Relaxed structures: FeMnO3

Hydrostatic pressure was applied to FeMnO3. The atoms and the lattice relaxed at each pressure.

FeMnO3 (P21/m), spin-polarized, unstable to distortion according to a learned potential, relaxed in r2SCAN (VASP):
{"group": "P2_1/m", "cell": {"a": 5.252, "b": 2.901, "c": 6.881, "beta": 101.47}, "sites": [["Fe", "2e", 0.217, 0.75, 0.4373], ["Mn", "2e", 0.361, 0.75, 0.833], ["O", "2e", 0.0239, 0.75, 0.6769], ["O", "2e", 0.3006, 0.25, 0.9947], ["O", "2e", 0.4522, 0.25, 0.663]]}

FeMnO3 (P21/m), spin-polarized, unstable to distortion according to a learned potential, relaxed in PBEsol (VASP):
{"group": "P2_1/m", "cell": {"a": 5.184, "b": 2.859, "c": 6.949, "beta": 101.48}, "sites": [["Fe", "2e", 0.2212, 0.75, 0.4443], ["Mn", "2e", 0.3591, 0.75, 0.8357], ["O", "2e", 0.0184, 0.75, 0.6792], ["O", "2e", 0.2982, 0.25, 0.9967], ["O", "2e", 0.4482, 0.25, 0.6618]]}

FeMnO3 (P21/m), at 4 GPa, spin-polarized, relaxed in r2SCAN (VASP):
{"group": "P2_1/m", "cell": {"a": 5.211, "b": 2.883, "c": 6.752, "beta": 100.78}, "sites": [["Fe", "2e", 0.2182, 0.75, 0.4377], ["Mn", "2e", 0.3565, 0.75, 0.8349], ["O", "2e", 0.0183, 0.75, 0.6812], ["O", "2e", 0.2989, 0.25, 0.0012], ["O", "2e", 0.4455, 0.25, 0.6609]]}

FeMnO3 (P21/m), at 4 GPa, spin-polarized, relaxed in PBEsol (VASP):
{"group": "P2_1/m", "cell": {"a": 5.135, "b": 2.842, "c": 6.832, "beta": 100.62}, "sites": [["Fe", "2e", 0.2216, 0.75, 0.4439], ["Mn", "2e", 0.3551, 0.75, 0.838], ["O", "2e", 0.0139, 0.75, 0.6834], ["O", "2e", 0.2961, 0.25, 0.0032], ["O", "2e", 0.4427, 0.25, 0.6606]]}

FeMnO3 (P21/m), at 8 GPa, spin-polarized, relaxed in r2SCAN (VASP):
{"group": "P2_1/m", "cell": {"a": 5.179, "b": 2.866, "c": 6.648, "beta": 100.14}, "sites": [["Fe", "2e", 0.2188, 0.75, 0.4364], ["Mn", "2e", 0.3536, 0.75, 0.8365], ["O", "2e", 0.0154, 0.75, 0.6843], ["O", "2e", 0.2975, 0.25, 0.0066], ["O", "2e", 0.4409, 0.25, 0.6594]]}

FeMnO3 (P21/m), at 8 GPa, spin-polarized, relaxed in PBEsol (VASP):
{"group": "P2_1/m", "cell": {"a": 5.115, "b": 2.824, "c": 6.711, "beta": 99.76}, "sites": [["Fe", "2e", 0.2209, 0.75, 0.4409], ["Mn", "2e", 0.3527, 0.75, 0.8396], ["O", "2e", 0.0128, 0.75, 0.6868], ["O", "2e", 0.295, 0.25, 0.0093], ["O", "2e", 0.4383, 0.25, 0.6588]]}

FeMnO3 (P21/m), at 12 GPa, spin-polarized, relaxed in r2SCAN (VASP):
{"group": "P2_1/m", "cell": {"a": 5.159, "b": 2.848, "c": 6.551, "beta": 99.5}, "sites": [["Fe", "2e", 0.2187, 0.75, 0.4339], ["Mn", "2e", 0.3515, 0.75, 0.8379], ["O", "2e", 0.0145, 0.75, 0.687], ["O", "2e", 0.2964, 0.25, 0.0114], ["O", "2e", 0.4371, 0.25, 0.6578]]}

FeMnO3 (P21/m), at 12 GPa, spin-polarized, relaxed in PBEsol (VASP):
{"group": "P2_1/m", "cell": {"a": 5.107, "b": 2.807, "c": 6.594, "beta": 99.1}, "sites": [["Fe", "2e", 0.2208, 0.75, 0.4372], ["Mn", "2e", 0.3507, 0.75, 0.8409], ["O", "2e", 0.0124, 0.75, 0.6893], ["O", "2e", 0.2945, 0.25, 0.0149], ["O", "2e", 0.4337, 0.25, 0.6566]]}
